Relaxed structures: Al3SbAs2

The Sb and As atoms of Al3SbAs2 were arranged in different patterns on the sites that they share. All patterns used one cell of 12 atoms with 6 of these sites, and the atoms and the lattice relaxed.

Al3SbAs2 (P-3m1), P-3m1 order with 33% unlike pairs, relaxed in r2SCAN (VASP):
{"group": "P-3m1", "cell": {"a": 3.756, "c": 9.789}, "sites": [["Al", "1b", 0, 0, 0.5], ["Al", "2d", "1/3", "2/3", 0.8013], ["As", "2d", "1/3", "2/3", 0.3415], ["Sb", "1a", 0, 0, 0]]}

Al3SbAs2 (P-3m1), P-3m1 order with 33% unlike pairs, relaxed in PBEsol (VASP):
{"group": "P-3m1", "cell": {"a": 3.738, "c": 9.791}, "sites": [["Al", "1b", 0, 0, 0.5], ["Al", "2d", "1/3", "2/3", 0.1985], ["As", "2d", "1/3", "2/3", 0.6581], ["Sb", "1a", 0, 0, 0]]}

Al3SbAs2 (P-3m1), P-3m1 order with 33% unlike pairs, relaxed in TM (VASP):
{"group": "P-3m1", "cell": {"a": 3.71, "c": 9.731}, "sites": [["Al", "1b", 0, 0, 0.5], ["Al", "2d", "1/3", "2/3", 0.1982], ["As", "2d", "1/3", "2/3", 0.6577], ["Sb", "1a", 0, 0, 0]]}

Al3SbAs2 (P-3m1), P3m1 order with 33% unlike pairs, relaxed in r2SCAN (VASP):
{"group": "P-3m1", "cell": {"a": 3.761, "c": 19.545}, "sites": [["Al", "2c", 0, 0, 0.2269], ["Al", "2d", "1/3", "2/3", 0.0752], ["Al", "2d", "1/3", "2/3", 0.5752], ["As", "1a", 0, 0, 0], ["As", "1b", 0, 0, 0.5], ["As", "2d", "1/3", "2/3", 0.8425], ["Sb", "2d", "1/3", "2/3", 0.3278]]}

Al3SbAs2 (P-3m1), P3m1 order with 33% unlike pairs, relaxed in PBEsol (VASP):
{"group": "P-3m1", "cell": {"a": 3.742, "c": 19.55}, "sites": [["Al", "2c", 0, 0, 0.227], ["Al", "2d", "1/3", "2/3", 0.0753], ["Al", "2d", "1/3", "2/3", 0.5753], ["As", "1a", 0, 0, 0], ["As", "1b", 0, 0, 0.5], ["As", "2d", "1/3", "2/3", 0.8431], ["Sb", "2d", "1/3", "2/3", 0.3275]]}

Al3SbAs2 (P-3m1), P3m1 order with 33% unlike pairs, relaxed in TM (VASP):
{"group": "P-3m1", "cell": {"a": 3.714, "c": 19.43}, "sites": [["Al", "2c", 0, 0, 0.2272], ["Al", "2d", "1/3", "2/3", 0.0754], ["Al", "2d", "1/3", "2/3", 0.5753], ["As", "1a", 0, 0, 0], ["As", "1b", 0, 0, 0.5], ["As", "2d", "1/3", "2/3", 0.8433], ["Sb", "2d", "1/3", "2/3", 0.3274]]}

Al3SbAs2 (P-3m1), P-3m1 order with 17% unlike pairs, relaxed in r2SCAN (VASP):
{"group": "P-3m1", "cell": {"a": 3.786, "c": 19.311}, "sites": [["Al", "1a", 0, 0, 0], ["Al", "1b", 0, 0, 0.5], ["Al", "2d", "1/3", "2/3", 0.3478], ["Al", "2d", "1/3", "2/3", 0.8053], ["As", "2c", 0, 0, 0.263], ["As", "2d", "1/3", "2/3", 0.5787], ["Sb", "2d", "1/3", "2/3", 0.0916]]}

Al3SbAs2 (P-3m1), P-3m1 order with 17% unlike pairs, relaxed in PBEsol (VASP):
{"group": "P-3m1", "cell": {"a": 3.757, "c": 19.412}, "sites": [["Al", "1a", 0, 0, 0], ["Al", "1b", 0, 0, 0.5], ["Al", "2d", "1/3", "2/3", 0.347], ["Al", "2d", "1/3", "2/3", 0.8056], ["As", "2c", 0, 0, 0.2641], ["As", "2d", "1/3", "2/3", 0.5783], ["Sb", "2d", "1/3", "2/3", 0.0924]]}

Al3SbAs2 (P-3m1), P-3m1 order with 17% unlike pairs, relaxed in TM (VASP):
{"group": "P-3m1", "cell": {"a": 3.731, "c": 19.273}, "sites": [["Al", "1a", 0, 0, 0], ["Al", "1b", 0, 0, 0.5], ["Al", "2d", "1/3", "2/3", 0.3471], ["Al", "2d", "1/3", "2/3", 0.8056], ["As", "2c", 0, 0, 0.2644], ["As", "2d", "1/3", "2/3", 0.5782], ["Sb", "2d", "1/3", "2/3", 0.0927]]}

Al3SbAs2 (P-3m1), P3m1 order with 17% unlike pairs, relaxed in r2SCAN (VASP):
{"group": "P-3m1", "cell": {"a": 3.786, "c": 19.313}, "sites": [["Al", "1a", 0, 0, 0], ["Al", "1b", 0, 0, 0.5], ["Al", "2d", "1/3", "2/3", 0.3478], ["Al", "2d", "1/3", "2/3", 0.8053], ["As", "2c", 0, 0, 0.263], ["As", "2d", "1/3", "2/3", 0.5787], ["Sb", "2d", "1/3", "2/3", 0.0916]]}

Al3SbAs2 (P-3m1), P3m1 order with 17% unlike pairs, relaxed in PBEsol (VASP):
{"group": "P-3m1", "cell": {"a": 3.757, "c": 19.417}, "sites": [["Al", "1a", 0, 0, 0], ["Al", "1b", 0, 0, 0.5], ["Al", "2d", "1/3", "2/3", 0.347], ["Al", "2d", "1/3", "2/3", 0.8056], ["As", "2c", 0, 0, 0.2641], ["As", "2d", "1/3", "2/3", 0.5783], ["Sb", "2d", "1/3", "2/3", 0.0925]]}

Al3SbAs2 (P-3m1), P3m1 order with 17% unlike pairs, relaxed in TM (VASP):
{"group": "P-3m1", "cell": {"a": 3.731, "c": 19.273}, "sites": [["Al", "1a", 0, 0, 0], ["Al", "1b", 0, 0, 0.5], ["Al", "2d", "1/3", "2/3", 0.3471], ["Al", "2d", "1/3", "2/3", 0.8057], ["As", "2c", 0, 0, 0.2644], ["As", "2d", "1/3", "2/3", 0.5782], ["Sb", "2d", "1/3", "2/3", 0.0927]]}
